Relaxed structures: CaSn2

In CaSn2, one Sn atom in 16 (6-fold site) was replaced by Cd or In. All runs used one cell of 24 atoms, in which the atoms and the lattice relaxed.

CaSn2 (R-3m), relaxed in r2SCAN (our DFT code):
{"group": "R-3m", "cell": {"a": 4.486, "c": 31.841}, "sites": [["Ca", "6c", 0, 0, 0.0809], ["Sn", "6c", 0, 0, 0.1878], ["Sn", "6c", 0, 0, 0.3534]]}

CaSn2 (R-3m), relaxed in PBEsol (our DFT code):
{"group": "R-3m", "cell": {"a": 4.465, "c": 31.132}, "sites": [["Ca", "6c", 0, 0, 0.0804], ["Sn", "6c", 0, 0, 0.1885], ["Sn", "6c", 0, 0, 0.3539]]}

CaSn2 (R-3m), relaxed in HSE06 (our DFT code):
{"group": "R-3m", "cell": {"a": 4.478, "c": 32.064}, "sites": [["Ca", "6c", 0, 0, 0.0812], ["Sn", "6c", 0, 0, 0.1875], ["Sn", "6c", 0, 0, 0.3531]]}

CaSn2 (R-3m), relaxed in rev-vdW-DF2 (CP2K):
{"group": "R-3m", "cell": {"a": 4.564, "c": 31.64}, "sites": [["Ca", "6c", 0, 0, 0.0808], ["Sn", "6c", 0, 0, 0.1889], ["Sn", "6c", 0, 0, 0.3546]]}

Cd substituting for Sn (6-fold site) in CaSn2 (R-3m), 1 in 16, relaxed in r2SCAN (our DFT code):
{"group": "R3m", "cell": {"a": 9.027, "c": 31.291}, "sites": [["Ca", "3a", 0, 0, 0.4231], ["Ca", "3a", 0, 0, 0.5802], ["Ca", "9b", 0.0017, 0.5008, 0.5785], ["Ca", "9b", 0.003, 0.5015, 0.42], ["Cd", "3a", 0, 0, 0.851], ["Sn", "3a", 0, 0, 0.1467], ["Sn", "3a", 0, 0, 0.3114], ["Sn", "3a", 0, 0, 0.6867], ["Sn", "9b", 0.1677, 0.3355, 0.0214], ["Sn", "9b", 0.1682, 0.3364, 0.1855], ["Sn", "9b", 0.1684, 0.3369, 0.6451], ["Sn", "9b", 0.1702, 0.3405, 0.483]]}

Cd substituting for Sn (6-fold site) in CaSn2 (R-3m), 1 in 16, relaxed in PBEsol (our DFT code):
{"group": "R3m", "cell": {"a": 8.969, "c": 30.649}, "sites": [["Ca", "3a", 0, 0, 0.4202], ["Ca", "3a", 0, 0, 0.5763], ["Ca", "9b", 0.1677, 0.3354, 0.7553], ["Ca", "9b", 0.1678, 0.3356, 0.9129], ["Cd", "3a", 0, 0, 0.1474], ["Sn", "3a", 0, 0, 0.3124], ["Sn", "3a", 0, 0, 0.6893], ["Sn", "3a", 0, 0, 0.8536], ["Sn", "9b", 0.0022, 0.5011, 0.3112], ["Sn", "9b", 0.0031, 0.5016, 0.689], ["Sn", "9b", 0.0036, 0.5018, 0.1475], ["Sn", "9b", 0.0089, 0.5045, 0.851]]}

Cd substituting for Sn (6-fold site) in CaSn2 (R-3m), 1 in 16, relaxed in HSE06 (our DFT code):
{"group": "R3m", "cell": {"a": 9.022, "c": 31.459}, "sites": [["Ca", "3a", 0, 0, 0.4229], ["Ca", "3a", 0, 0, 0.5805], ["Ca", "9b", 0.0033, 0.5016, 0.4199], ["Ca", "9b", 0.1671, 0.3341, 0.9122], ["Cd", "3a", 0, 0, 0.8499], ["Sn", "3a", 0, 0, 0.1472], ["Sn", "3a", 0, 0, 0.312], ["Sn", "3a", 0, 0, 0.6861], ["Sn", "9b", 0.1676, 0.3352, 0.0213], ["Sn", "9b", 0.1683, 0.3366, 0.1853], ["Sn", "9b", 0.1688, 0.3376, 0.6452], ["Sn", "9b", 0.1698, 0.3396, 0.4833]]}

Cd substituting for Sn (6-fold site) in CaSn2 (R-3m), 1 in 16, relaxed in rev-vdW-DF2 (CP2K):
{"group": "R3m", "cell": {"a": 9.153, "c": 31.215}, "sites": [["Ca", "3a", 0, 0, 0.0763], ["Ca", "3a", 0, 0, 0.9195], ["Ca", "9b", 0.1671, 0.3342, 0.2549], ["Ca", "9b", 0.1678, 0.3356, 0.4137], ["Cd", "3a", 0, 0, 0.6441], ["Sn", "3a", 0, 0, 0.1897], ["Sn", "3a", 0, 0, 0.3544], ["Sn", "3a", 0, 0, 0.812], ["Sn", "9b", 0.0025, 0.5012, 0.8108], ["Sn", "9b", 0.0034, 0.5017, 0.1896], ["Sn", "9b", 0.0047, 0.5023, 0.6471], ["Sn", "9b", 0.0112, 0.5056, 0.3519]]}

In substituting for Sn (6-fold site) in CaSn2 (R-3m), 1 in 16, relaxed in r2SCAN (our DFT code):
{"group": "R3m", "cell": {"a": 9.0, "c": 31.559}, "sites": [["Ca", "3a", 0, 0, 0.0806], ["Ca", "3a", 0, 0, 0.9214], ["Ca", "9b", 0.0013, 0.5006, 0.9197], ["Ca", "9b", 0.0015, 0.5008, 0.0797], ["In", "3a", 0, 0, 0.3546], ["Sn", "3a", 0, 0, 0.1878], ["Sn", "3a", 0, 0, 0.6472], ["Sn", "3a", 0, 0, 0.812], ["Sn", "9b", 0.1668, 0.3336, 0.1455], ["Sn", "9b", 0.167, 0.334, 0.5211], ["Sn", "9b", 0.1681, 0.3363, 0.6855], ["Sn", "9b", 0.1691, 0.3382, 0.9807]]}

In substituting for Sn (6-fold site) in CaSn2 (R-3m), 1 in 16, relaxed in PBEsol (our DFT code):
{"group": "R3m", "cell": {"a": 8.945, "c": 30.909}, "sites": [["Ca", "3a", 0, 0, 0.4198], ["Ca", "3a", 0, 0, 0.578], ["Ca", "9b", 0.0005, 0.5003, 0.4208], ["Ca", "9b", 0.1669, 0.3338, 0.9133], ["In", "3a", 0, 0, 0.1441], ["Sn", "3a", 0, 0, 0.3115], ["Sn", "3a", 0, 0, 0.6885], ["Sn", "3a", 0, 0, 0.8532], ["Sn", "9b", 0.0003, 0.5001, 0.6887], ["Sn", "9b", 0.0004, 0.5002, 0.3115], ["Sn", "9b", 0.0036, 0.5018, 0.1475], ["Sn", "9b", 0.0065, 0.5032, 0.8532]]}

In substituting for Sn (6-fold site) in CaSn2 (R-3m), 1 in 16, relaxed in HSE06 (our DFT code):
{"group": "R3m", "cell": {"a": 8.989, "c": 31.73}, "sites": [["Ca", "3a", 0, 0, 0.0787], ["Ca", "3a", 0, 0, 0.9191], ["Ca", "9b", 0.1672, 0.3345, 0.2535], ["Ca", "9b", 0.1673, 0.3346, 0.4137], ["In", "3a", 0, 0, 0.6457], ["Sn", "3a", 0, 0, 0.1877], ["Sn", "3a", 0, 0, 0.3524], ["Sn", "3a", 0, 0, 0.8124], ["Sn", "9b", 0.0002, 0.5001, 0.1876], ["Sn", "9b", 0.0005, 0.5003, 0.8125], ["Sn", "9b", 0.0033, 0.5017, 0.6481], ["Sn", "9b", 0.0048, 0.5024, 0.3525]]}

In substituting for Sn (6-fold site) in CaSn2 (R-3m), 1 in 16, relaxed in rev-vdW-DF2 (CP2K):
{"group": "R3m", "cell": {"a": 9.135, "c": 31.419}, "sites": [["Ca", "3a", 0, 0, 0.0808], ["Ca", "3a", 0, 0, 0.9217], ["Ca", "9b", 0.0011, 0.5006, 0.0796], ["Ca", "9b", 0.0012, 0.5006, 0.9196], ["In", "3a", 0, 0, 0.3565], ["Sn", "3a", 0, 0, 0.1889], ["Sn", "3a", 0, 0, 0.6458], ["Sn", "3a", 0, 0, 0.8108], ["Sn", "9b", 0.1669, 0.3338, 0.1442], ["Sn", "9b", 0.1671, 0.3342, 0.5223], ["Sn", "9b", 0.1683, 0.3365, 0.6867], ["Sn", "9b", 0.1698, 0.3395, 0.9795]]}
